Relaxed structures: MoIrCo2

One point defect at a time was put into MoIrCo2: Co vacancy; Co-on-Mo antisite; Ir-on-Mo antisite. The perfect cell has 32 atoms. Its lattice was held, and the atoms relaxed.

MoIrCo2 (P4/mmm), spin-polarized, relaxed in r2SCAN:
{"group": "P4/mmm", "cell": {"a": 3.707, "c": 3.645}, "sites": [["Co", "2e", 0, 0.5, 0.5], ["Ir", "1c", 0.5, 0.5, 0], ["Mo", "1a", 0, 0, 0]]}

A neutral Co vacancy in MoIrCo2 (P4/mmm), 32-atom cell, spin-polarized, relaxed in r2SCAN (doubtful):
{"group": "Immm", "cell": {"a": 7.414, "b": 7.414, "c": 14.582}, "sites": [["Co", "2b", 0, 0.5, 0.5], ["Co", "2c", 0, 0, 0.5], ["Co", "2d", 0, 0.5, 0], ["Co", "4i", 0, 0, 0.2487], ["Co", "4j", 0, 0.5, 0.252], ["Co", "8k", 0.25, 0.25, 0.25], ["Co", "8n", 0.2457, 0.2458, 0.5], ["Ir", "8l", 0, 0.2504, 0.1243], ["Ir", "8l", 0, 0.2512, 0.3748], ["Mo", "8m", 0.2421, 0, 0.1201], ["Mo", "8m", 0.2483, 0, 0.3746]]}

A neutral Co vacancy in MoIrCo2 (P4/mmm), 32-atom cell, spin-polarized, relaxed in PBEsol:
{"group": "Immm", "cell": {"a": 7.372, "b": 7.372, "c": 14.45}, "sites": [["Co", "2b", 0, 0.5, 0.5], ["Co", "2c", 0, 0, 0.5], ["Co", "2d", 0, 0.5, 0], ["Co", "4i", 0, 0, 0.2488], ["Co", "4j", 0, 0.5, 0.2522], ["Co", "8k", 0.25, 0.25, 0.25], ["Co", "8n", 0.2458, 0.2452, 0.5], ["Ir", "8l", 0, 0.2509, 0.1242], ["Ir", "8l", 0, 0.2514, 0.3745], ["Mo", "8m", 0.2403, 0, 0.1199], ["Mo", "8m", 0.2466, 0, 0.3741]]}

A neutral Co-on-Mo antisite in MoIrCo2 (P4/mmm), 32-atom cell, spin-polarized, relaxed in r2SCAN:
{"group": "I4/mmm", "cell": {"a": 7.414, "c": 14.582}, "sites": [["Co", "2a", 0, 0, 0], ["Co", "16n", 0, 0.2488, 0.1244], ["Co", "16n", 0, 0.2495, 0.3752], ["Ir", "8f", 0.25, 0.25, 0.25], ["Ir", "8h", 0.2483, 0.2483, 0], ["Mo", "2b", 0, 0, 0.5], ["Mo", "4c", 0, 0.5, 0], ["Mo", "4d", 0, 0.5, 0.25], ["Mo", "4e", 0, 0, 0.2501]]}

A neutral Co-on-Mo antisite in MoIrCo2 (P4/mmm), 32-atom cell, spin-polarized, relaxed in PBEsol:
{"group": "I4/mmm", "cell": {"a": 7.372, "c": 14.45}, "sites": [["Co", "2a", 0, 0, 0], ["Co", "16n", 0, 0.2493, 0.3752], ["Co", "16n", 0, 0.2494, 0.1249], ["Ir", "8f", 0.25, 0.25, 0.25], ["Ir", "8h", 0.247, 0.247, 0], ["Mo", "2b", 0, 0, 0.5], ["Mo", "4c", 0, 0.5, 0], ["Mo", "4d", 0, 0.5, 0.25], ["Mo", "4e", 0, 0, 0.2501]]}

A neutral Ir-on-Mo antisite in MoIrCo2 (P4/mmm), 32-atom cell, spin-polarized, relaxed in r2SCAN:
{"group": "I4/mmm", "cell": {"a": 7.414, "c": 14.582}, "sites": [["Co", "16n", 0, 0.2495, 0.375], ["Co", "16n", 0, 0.2505, 0.1245], ["Ir", "2a", 0, 0, 0], ["Ir", "8f", 0.25, 0.25, 0.25], ["Ir", "8h", 0.2489, 0.2489, 0.5], ["Mo", "2b", 0, 0, 0.5], ["Mo", "4c", 0, 0.5, 0], ["Mo", "4d", 0, 0.5, 0.25], ["Mo", "4e", 0, 0, 0.2507]]}

A neutral Ir-on-Mo antisite in MoIrCo2 (P4/mmm), 32-atom cell, spin-polarized, relaxed in PBEsol:
{"group": "I4/mmm", "cell": {"a": 7.372, "c": 14.45}, "sites": [["Co", "16n", 0, 0.2494, 0.3752], ["Co", "16n", 0, 0.2512, 0.1252], ["Ir", "2a", 0, 0, 0], ["Ir", "8f", 0.25, 0.25, 0.25], ["Ir", "8h", 0.2499, 0.2499, 0], ["Mo", "2b", 0, 0, 0.5], ["Mo", "4c", 0, 0.5, 0], ["Mo", "4d", 0, 0.5, 0.25], ["Mo", "4e", 0, 0, 0.2503]]}
